Relaxed structures: Hf4AlC3

One point defect at a time was put into Hf4AlC3: C vacancy (site 1 of 2); Hf interstitial; H interstitial. The perfect cell has 48 atoms. Its lattice was held, and the atoms relaxed.

Hf4AlC3 (P63/mmc), relaxed in PBEsol:
{"group": "P6_3/mmc", "cell": {"a": 3.266, "c": 24.772}, "sites": [["Al", "2c", "1/3", "2/3", 0.25], ["C", "2a", 0, 0, 0], ["C", "4f", "1/3", "2/3", 0.6094], ["Hf", "4e", 0, 0, 0.156], ["Hf", "4f", "1/3", "2/3", 0.0519]]}

A neutral C vacancy (site 1 of 2) in Hf4AlC3 (P63/mmc), 48-atom cell, relaxed in r2SCAN:
{"group": "P-31m", "cell": {"a": 5.693, "c": 24.915}, "sites": [["Al", "6k", 0, 0.3295, 0.2501], ["C", "1b", 0, 0, 0.5], ["C", "2c", "1/3", "2/3", 0], ["C", "2d", "1/3", "2/3", 0.5], ["C", "6k", 0, 0.3336, 0.6097], ["C", "6k", 0, 0.3351, 0.8915], ["Hf", "2e", 0, 0, 0.1557], ["Hf", "2e", 0, 0, 0.3441], ["Hf", "4h", "1/3", "2/3", 0.1579], ["Hf", "4h", "1/3", "2/3", 0.3436], ["Hf", "6k", 0, 0.3334, 0.4481], ["Hf", "6k", 0, 0.3462, 0.0544]]}

A neutral C vacancy (site 1 of 2) in Hf4AlC3 (P63/mmc), 48-atom cell, relaxed in PBEsol:
{"group": "P-31m", "cell": {"a": 5.657, "c": 24.772}, "sites": [["Al", "6k", 0, 0.3304, 0.2501], ["C", "1b", 0, 0, 0.5], ["C", "2c", "1/3", "2/3", 0], ["C", "2d", "1/3", "2/3", 0.5], ["C", "6k", 0, 0.3336, 0.6094], ["C", "6k", 0, 0.3349, 0.8917], ["Hf", "2e", 0, 0, 0.1555], ["Hf", "2e", 0, 0, 0.3443], ["Hf", "4h", "1/3", "2/3", 0.1575], ["Hf", "4h", "1/3", "2/3", 0.3439], ["Hf", "6k", 0, 0.3334, 0.4482], ["Hf", "6k", 0, 0.345, 0.0542]]}

A neutral Hf interstitial in Hf4AlC3 (P63/mmc), 48-atom cell, relaxed in r2SCAN:
{"group": "Amm2", "cell": {"a": 24.915, "b": 9.861, "c": 5.693}, "sites": [["Al", "2a", 0, 0, 0.6511], ["Al", "2b", 0.5, 0, 0.6486], ["Al", "4d", 0, 0.226, 0.8399], ["Al", "4e", 0.5, 0.1664, 0.1476], ["C", "4c", 0.1462, 0, 0.6458], ["C", "4c", 0.2542, 0, 0.9812], ["C", "4c", 0.3627, 0, 0.3146], ["C", "8f", 0.146, 0.1676, 0.1491], ["C", "8f", 0.2543, 0.1666, 0.4813], ["C", "8f", 0.3626, 0.1667, 0.8147], ["Hf", "2a", 0, 0, 0.1821], ["Hf", "4c", 0.1011, 0, 0.9774], ["Hf", "4c", 0.2027, 0, 0.3139], ["Hf", "4c", 0.3055, 0, 0.648], ["Hf", "4c", 0.4091, 0, 0.9812], ["Hf", "8f", 0.0983, 0.1639, 0.482], ["Hf", "8f", 0.2024, 0.1675, 0.8151], ["Hf", "8f", 0.3057, 0.1667, 0.148], ["Hf", "8f", 0.4091, 0.1666, 0.4813]]}

A neutral Hf interstitial in Hf4AlC3 (P63/mmc), 48-atom cell, relaxed in PBEsol:
{"group": "Amm2", "cell": {"a": 24.772, "b": 9.799, "c": 5.657}, "sites": [["Al", "2a", 0, 0, 0.6487], ["Al", "2b", 0.5, 0, 0.6482], ["Al", "4d", 0, 0.2269, 0.8408], ["Al", "4e", 0.5, 0.1666, 0.1479], ["C", "4c", 0.1465, 0, 0.6457], ["C", "4c", 0.2542, 0, 0.9812], ["C", "4c", 0.3624, 0, 0.3147], ["C", "8f", 0.1462, 0.1677, 0.1493], ["C", "8f", 0.2543, 0.1666, 0.4815], ["C", "8f", 0.3624, 0.1667, 0.8148], ["Hf", "2a", 0, 0, 0.1786], ["Hf", "4c", 0.1012, 0, 0.9773], ["Hf", "4c", 0.2028, 0, 0.314], ["Hf", "4c", 0.3055, 0, 0.6481], ["Hf", "4c", 0.4089, 0, 0.9813], ["Hf", "8f", 0.0986, 0.164, 0.4821], ["Hf", "8f", 0.2025, 0.1675, 0.8152], ["Hf", "8f", 0.3056, 0.1667, 0.1481], ["Hf", "8f", 0.4089, 0.1666, 0.4814]]}

A neutral H interstitial in Hf4AlC3 (P63/mmc), 48-atom cell, relaxed in r2SCAN:
{"group": "P-62m", "cell": {"a": 5.693, "c": 24.915}, "sites": [["Al", "3f", 0, 0.381, 0], ["Al", "3g", 0, 0.6665, 0.5], ["C", "2e", 0, 0, 0.2495], ["C", "4h", "1/3", "2/3", 0.2497], ["C", "6i", 0, 0.3333, 0.3595], ["C", "6i", 0, 0.6695, 0.14], ["H", "1a", 0, 0, 0], ["Hf", "2e", 0, 0, 0.0899], ["Hf", "2e", 0, 0, 0.4061], ["Hf", "4h", "1/3", "2/3", 0.0943], ["Hf", "4h", "1/3", "2/3", 0.4061], ["Hf", "6i", 0, 0.3325, 0.1974], ["Hf", "6i", 0, 0.6665, 0.3015]]}

A neutral H interstitial in Hf4AlC3 (P63/mmc), 48-atom cell, relaxed in PBEsol:
{"group": "P-62m", "cell": {"a": 5.657, "c": 24.772}, "sites": [["Al", "3f", 0, 0.3787, 0], ["Al", "3g", 0, 0.6666, 0.5], ["C", "2e", 0, 0, 0.2495], ["C", "4h", "1/3", "2/3", 0.2497], ["C", "6i", 0, 0.3333, 0.3592], ["C", "6i", 0, 0.6694, 0.1403], ["H", "1a", 0, 0, 0], ["Hf", "2e", 0, 0, 0.0904], ["Hf", "2e", 0, 0, 0.4059], ["Hf", "4h", "1/3", "2/3", 0.0944], ["Hf", "4h", "1/3", "2/3", 0.4059], ["Hf", "6i", 0, 0.3327, 0.1976], ["Hf", "6i", 0, 0.6665, 0.3015]]}
